Relaxed structures: Li8SiO6

Shear strain was applied to Li8SiO6 between [11-20] and [1-100]. The strain is the decrease of the right angle between them, in hundredths of a radian. Only the atoms relaxed in the strained cells.

Li8SiO6 (P63cm), +1.5% shear strain between [11-20] and [1-100], relaxed in PBEsol (VASP):
{"group": "P2_1", "cell": {"a": 5.364, "b": 10.617, "c": 5.399, "beta": 119.35}, "sites": [["Li", "2a", 0.0003, 0.7298, 0.3073], ["Li", "2a", 0.0003, 0.3711, 0.3951], ["Li", "2a", 0.3071, 0.2299, 0.3073], ["Li", "2a", 0.3072, 0.7298, 0.0001], ["Li", "2a", 0.3315, 0.5884, 0.6654], ["Li", "2a", 0.3352, 0.0884, 0.6672], ["Li", "2a", 0.3947, 0.8711, 0.3948], ["Li", "2a", 0.3953, 0.371, 0.0001], ["O", "2a", 0.0001, 0.8425, 0], ["O", "2a", 0.0008, 0.0471, 0.7104], ["O", "2a", 0.289, 0.047, 0.2886], ["O", "2a", 0.2911, 0.5471, 0.9996], ["O", "2a", 0.3329, 0.7801, 0.6667], ["O", "2a", 0.3338, 0.2801, 0.6671], ["Si", "2a", 0.0007, 0.0004, 0.0003]]}

Li8SiO6 (P63cm), +3% shear strain between [11-20] and [1-100], relaxed in PBEsol (VASP):
{"group": "P2_1", "cell": {"a": 5.329, "b": 10.617, "c": 5.399, "beta": 118.71}, "sites": [["Li", "2a", 0.0005, 0.7298, 0.3073], ["Li", "2a", 0.0007, 0.3711, 0.3952], ["Li", "2a", 0.3071, 0.2299, 0.3075], ["Li", "2a", 0.3072, 0.7297, 0.0001], ["Li", "2a", 0.3296, 0.5884, 0.6641], ["Li", "2a", 0.3371, 0.0884, 0.6678], ["Li", "2a", 0.3943, 0.8712, 0.3948], ["Li", "2a", 0.3956, 0.3709, 0.0002], ["O", "2a", 0.0002, 0.8425, 0.0001], ["O", "2a", 0.0017, 0.0471, 0.7109], ["O", "2a", 0.288, 0.0469, 0.2873], ["O", "2a", 0.2921, 0.5472, 0.999], ["O", "2a", 0.3325, 0.7801, 0.6666], ["O", "2a", 0.3342, 0.2801, 0.6675], ["Si", "2a", 0.0014, 0.0004, 0.0008]]}

Li8SiO6 (P63cm), +4.5% shear strain between [11-20] and [1-100], relaxed in PBEsol (VASP):
{"group": "P2_1", "cell": {"a": 5.294, "b": 10.617, "c": 5.4, "beta": 118.05}, "sites": [["Li", "2a", 0.0007, 0.7298, 0.3072], ["Li", "2a", 0.001, 0.3712, 0.3954], ["Li", "2a", 0.307, 0.2299, 0.3077], ["Li", "2a", 0.3071, 0.7296, 0], ["Li", "2a", 0.3278, 0.5885, 0.6628], ["Li", "2a", 0.3392, 0.0885, 0.6685], ["Li", "2a", 0.394, 0.8714, 0.3948], ["Li", "2a", 0.396, 0.3709, 0.0002], ["O", "2a", 0.0002, 0.8425, 0.0001], ["O", "2a", 0.0026, 0.0471, 0.7114], ["O", "2a", 0.287, 0.0468, 0.286], ["O", "2a", 0.2931, 0.5472, 0.9985], ["O", "2a", 0.3319, 0.78, 0.6666], ["O", "2a", 0.3347, 0.2801, 0.6679], ["Si", "2a", 0.0021, 0.0004, 0.0012]]}
